Relaxed structures: Y2Ni2SiTe

Biaxial strain was applied to Y2Ni2SiTe in the (0001) plane. Positive strain is tensile. Indices refer to the conventional cell of the ordered crystal (R3m). On the cubic axes of the simpler crystal in which Si and Te aren't told apart, (0001) is of the type {111}. The atoms and the rest of the lattice relaxed, so that the only stress is the imposed one.

Y2Ni2SiTe (R3m), -1% biaxial strain in the (0001) plane, relaxed in LDA (VASP):
{"group": "R3m", "cell": {"a": 4.244, "c": 21.533}, "sites": [["Ni", "3a", 0, 0, 0.3708], ["Ni", "3a", 0, 0, 0.8776], ["Si", "3a", 0, 0, 0.0008], ["Te", "3a", 0, 0, 0.4997], ["Y", "3a", 0, 0, 0.2571], ["Y", "3a", 0, 0, 0.744]]}

Y2Ni2SiTe (R3m), -2% biaxial strain in the (0001) plane, relaxed in LDA (VASP):
{"group": "R3m", "cell": {"a": 4.201, "c": 21.805}, "sites": [["Ni", "3a", 0, 0, 0.1231], ["Ni", "3a", 0, 0, 0.6303], ["Si", "3a", 0, 0, 0.9987], ["Te", "3a", 0, 0, 0.5], ["Y", "3a", 0, 0, 0.2555], ["Y", "3a", 0, 0, 0.7424]]}

Y2Ni2SiTe (R3m), -3% biaxial strain in the (0001) plane, relaxed in LDA (VASP):
{"group": "R3m", "cell": {"a": 4.158, "c": 22.132}, "sites": [["Ni", "3a", 0, 0, 0.3683], ["Ni", "3a", 0, 0, 0.8761], ["Si", "3a", 0, 0, 0.0019], ["Te", "3a", 0, 0, 0.5005], ["Y", "3a", 0, 0, 0.2582], ["Y", "3a", 0, 0, 0.745]]}

Y2Ni2SiTe (R3m), -3% biaxial strain in the (0001) plane, other dimensions held, relaxed in LDA (VASP):
{"group": "R3m", "cell": {"a": 4.158, "c": 21.297}, "sites": [["Ni", "3a", 0, 0, 0.3708], ["Ni", "3a", 0, 0, 0.8771], ["Si", "3a", 0, 0, 0.0009], ["Te", "3a", 0, 0, 0.4995], ["Y", "3a", 0, 0, 0.257], ["Y", "3a", 0, 0, 0.7447]]}
